Relaxed structures: NbWS2Se2

The amount of As in a sheet of strained NbWS2Se2 was varied, by putting it in place of one Se atom (next to 2 Nb and 1 W) in cells of 36, 24 and 12 atoms. In each cell the atoms relaxed at a fixed lattice.

A sheet of NbWS2Se2, under +1.6% of biaxial strain in its plane, relaxed in PBE (VASP):
6
Lattice="5.8926 0 0 0 3.3954 0 0 0 16.2644" pbc="T T F"
S 3.966 0 6.527
S 0.942 1.698 6.562
W 5.866 0 8.032
Nb 2.977 1.698 8.016
Se 3.952 0 9.74
Se 0.958 1.698 9.703

As substituting for Se (next to 2 Nb and 1 W) in a sheet of NbWS2Se2, under +1.6% of biaxial strain in its plane, 8.33% As, relaxed in PBE (VASP):
36
Lattice="-5.8926 10.1863 0 -5.8926 -10.1863 0 0 0 16.2644" pbc="T T F"
S -7.816 0 6.419
S -4.951 -8.456 6.547
S -7.821 -6.779 6.52
S -7.835 -3.382 6.535
S -7.835 3.382 6.535
S -7.821 6.779 6.52
S -4.951 8.456 6.547
S -4.956 -5.096 6.587
S -4.946 -1.677 6.562
S -1.919 0 6.556
S -4.946 1.677 6.562
S -4.956 5.096 6.587
W -5.936 -6.802 8.043
Nb -8.797 -5.099 8.03
W -5.913 -3.37 8.026
Nb -2.918 -1.732 8.02
Nb -8.794 -1.609 7.984
W -11.753 0 8.02
W -6.008 0 8.025
Nb -8.794 1.609 7.984
Nb -2.918 1.732 8.02
W -5.913 3.37 8.026
Nb -8.797 5.099 8.03
W -5.936 6.802 8.043
Se -4.914 -8.491 9.698
Se -4.945 -5.086 9.703
Se -7.833 -3.354 9.722
Se -4.944 -1.679 9.701
Se -1.917 0 9.716
Se -4.944 1.679 9.701
Se -7.833 3.354 9.722
Se -4.945 5.086 9.703
Se -4.914 8.491 9.698
Se -7.835 -6.786 9.769
Se -7.835 6.786 9.769
As -7.826 0 9.862

As substituting for Se (next to 2 Nb and 1 W) in a sheet of NbWS2Se2, under +1.6% of biaxial strain in its plane, 12.5% As, relaxed in PBE (VASP):
24
Lattice="5.8926 -6.7908 0 5.8926 6.7908 0 0 0 16.2644" pbc="T T F"
S 3.953 0 6.438
S 3.956 -3.391 6.511
S 9.868 0 6.542
S 3.956 3.391 6.511
S 6.844 -5.079 6.571
S 6.843 -1.69 6.578
S 6.843 1.69 6.578
S 6.844 5.079 6.571
W 5.838 -3.398 8.027
Nb 3.023 -1.657 8.008
Nb 8.884 -1.709 8.022
W 0.001 0 8.037
W 5.755 0 8.018
Nb 3.023 1.657 8.008
Nb 8.884 1.709 8.022
W 5.838 3.398 8.027
Se 6.866 -5.084 9.695
Se 6.832 -1.692 9.688
Se 9.857 0 9.745
Se 6.832 1.692 9.688
Se 6.866 5.084 9.695
Se 3.95 -3.381 9.753
As 3.955 0 9.843
Se 3.95 3.381 9.753

As substituting for Se (next to 2 Nb and 1 W) in a sheet of NbWS2Se2, under +1.6% of biaxial strain in its plane, 25% As, relaxed in PBE (VASP):
12
Lattice="0 -6.7908 0 5.8926 3.3954 0 0 0 16.2644" pbc="T T F"
S 3.967 0 6.444
S 3.954 -3.395 6.534
S 0.944 -5.075 6.577
S 0.944 -1.716 6.577
W 5.874 -3.395 8.02
Nb 3.014 -1.636 8.008
W 5.778 0 8.037
Nb 3.014 1.636 8.008
Se 0.956 -5.094 9.691
Se 3.96 -3.395 9.721
Se 0.956 -1.697 9.691
As 3.958 0 9.856
